Relaxed structures: CoPtNi2

Superlattices of CoPtNi2 and CoPdNi2 were built with (100) interfaces. Each has n planes of Pt and then n of Pd, and n was varied. Indices refer to the conventional cell of the ordered crystal (P2/m). On the hexagonal axes of the simpler crystal in which Co and Pt aren't told apart, (100) is of the type {0001}. Each stands free: its atoms and lattice relaxed, so the two kinds of layer share one in-plane lattice. The two pure crystals are given unstrained, in the same structure.

Co2PdPtNi4 (P2/m), 2 + 2 superlattice, spin-polarized, relaxed in PBEsol (VASP):
{"group": "P2/m", "cell": {"a": 4.384, "b": 2.581, "c": 16.572, "beta": 94.69}, "sites": [["Co", "2m", 0.1255, 0, 0.8754], ["Co", "2m", 0.3754, 0, 0.6254], ["Ni", "1b", 0, 0.5, 0], ["Ni", "1c", 0, 0, 0.5], ["Ni", "1d", 0.5, 0, 0], ["Ni", "1h", 0.5, 0.5, 0.5], ["Ni", "2m", 0.2493, 0, 0.2496], ["Ni", "2n", 0.2495, 0.5, 0.7511], ["Pd", "2n", 0.3744, 0.5, 0.1247], ["Pt", "2n", 0.1245, 0.5, 0.3747]]}
